Relaxed structures: CaZn2Sb2

In CaZn2Sb2, one Ca atom in 6 was replaced by Sr, Ag or Bi. All runs used one cell of 30 atoms, in which the atoms and the lattice relaxed.

Sr substituting for Ca in CaZn2Sb2 (P-3m1), 1 in 6, relaxed in PBE (VASP):
{"group": "P-31m", "cell": {"a": 7.808, "c": 15.037}, "sites": [["Ca", "1b", 0, 0, 0.5], ["Ca", "2c", "1/3", "2/3", 0], ["Ca", "2d", "1/3", "2/3", 0.5], ["Sb", "6k", 0, 0.332, 0.3724], ["Sb", "6k", 0, 0.3391, 0.8681], ["Sr", "1a", 0, 0, 0], ["Zn", "6k", 0, 0.3287, 0.1851], ["Zn", "6k", 0, 0.3355, 0.6811]]}

Ag substituting for Ca in CaZn2Sb2 (P-3m1), 1 in 6, relaxed in PBE (VASP):
{"group": "P-31m", "cell": {"a": 7.711, "c": 15.01}, "sites": [["Ag", "1a", 0, 0, 0], ["Ca", "1b", 0, 0, 0.5], ["Ca", "2c", "1/3", "2/3", 0], ["Ca", "2d", "1/3", "2/3", 0.5], ["Sb", "6k", 0, 0.3196, 0.8751], ["Sb", "6k", 0, 0.334, 0.3712], ["Zn", "6k", 0, 0.3321, 0.6886], ["Zn", "6k", 0, 0.3462, 0.1828]]}

Bi substituting for Ca in CaZn2Sb2 (P-3m1), 1 in 6, relaxed in PBE (VASP):
30
Lattice="-6.7618 3.9037 -0.0145 -6.7623 -3.9047 -0.009 0.0257 -0.0105 14.9879" pbc="T T T"
Ca -8.946 -0.051 -0.015
Ca -4.437 -0.051 -0.006
Sb -6.678 -1.384 1.886
Sb -8.909 2.555 1.882
Sb -4.458 2.564 1.953
Zn -2.15 1.231 2.731
Zn -6.705 1.221 2.789
Zn -11.184 1.279 2.778
Zn -6.826 -1.266 4.721
Zn -2.31 -1.256 4.731
Zn -11.388 -1.229 4.782
Sb -9.113 -2.542 5.507
Sb -4.58 -2.538 5.587
Sb -6.849 1.339 5.584
Ca -6.873 -3.835 7.484
Ca -9.092 0.049 7.477
Ca -4.585 0.047 7.485
Sb -11.349 -1.253 9.345
Sb -6.86 -1.229 9.436
Sb -2.363 -1.247 9.441
Zn -4.621 -2.579 10.201
Zn -6.836 1.393 10.196
Zn -2.341 1.354 10.273
Zn -4.369 2.518 12.149
Zn -6.676 -1.387 12.221
Zn -8.905 2.561 12.213
Sb -11.185 1.211 13.027
Sb -6.646 1.265 13.034
Sb -2.13 1.224 13.103
Bi -6.552 3.774 14.969
